Crystal record: ZnCdTiSnO6 (R3)

This crystal was derived from Cd2TiSnO6 (R3; itself made from CdSnO3 by substitution) by replacing 50% of the Cd by Zn in an ordered pattern.

PBEsol: plane-wave DFT (Quantum ESPRESSO), gave the structure
mBJ: DFT with a model potential (VASP), at the PBEsol geometry
MACE-MPA-0: machine-learned potential, relaxed for itself

Computing times, on virtual CPUs of a shared server
Method | k-points | One run
PBEsol (Quantum ESPRESSO) | 6×6×6 | 2.6 min on 8 CPUs
mBJ (VASP) | 6×6×6 | not given
MACE-MPA-0 | n/a | under 1 s on 1 CPU
One run is the wall time to compute the 10-atom cell from scratch, at fixed geometry with those k-points, plus any analysis of its bands, orbitals and charges, which differs between methods.

Property | Method and value
Band gap (eV) | PBEsol gives 2.34, mBJ gives 3.81
Formation energy (eV/atom) | PBEsol gives −1.949, MACE-MPA-0 gives −2.024
Volume per atom (Å³) | PBEsol gives 11.57, MACE-MPA-0 gives 12.67
Bulk modulus (GPa) | MACE-MPA-0 gives 66
Harmonic-mean hole mass (m_e) | mBJ gives 1.66

In PBEsol the gap is indirect; the valence edge is mainly O p.

At 0 K, MACE-MPA-0 finds no imaginary vibration in a supercell of 80 atoms.

The crystal is trigonal (R3). Its primitive cell in extended XYZ format, in Å:
10
Lattice="2.6455 -1.5274 -4.7705 -2.6455 -1.5274 -4.7705 0 3.0547 -4.7705" pbc="T T T"
O 1.045 -1.51 -8.267
O -1.007 -1.825 -6.031
O 2.084 0.041 -6.031
O -1.83 -0.15 -8.267
O 0.785 1.66 -8.267
O -1.077 1.784 -6.031
Ti 0 0 -2.131
Zn 0 0 -9.073
Cd 0 0 -5.252
Sn 0 0 -12.211

Ti has 6 O at 1.88 to 2.10 Å; Zn has 6 O at 2.01 to 2.35 Å; Cd has 6 O at 2.22 to 2.38 Å.